Relaxed structures: Zr3Sn

In Zr3Sn, every Zr atom was replaced by Al or Ta. Each began in the structure of Zr3Sn, and the atoms and the lattice relaxed within its symmetry.

Al3Sn (Pm-3n), held on the lattice of Zr3Sn, relaxed in PBEsol (VASP):
{"group": "Pm-3n", "cell": {"a": 5.57}, "sites": [["Al", "6c", 0, 0.5, 0.25], ["Sn", "2a", 0, 0, 0]]}
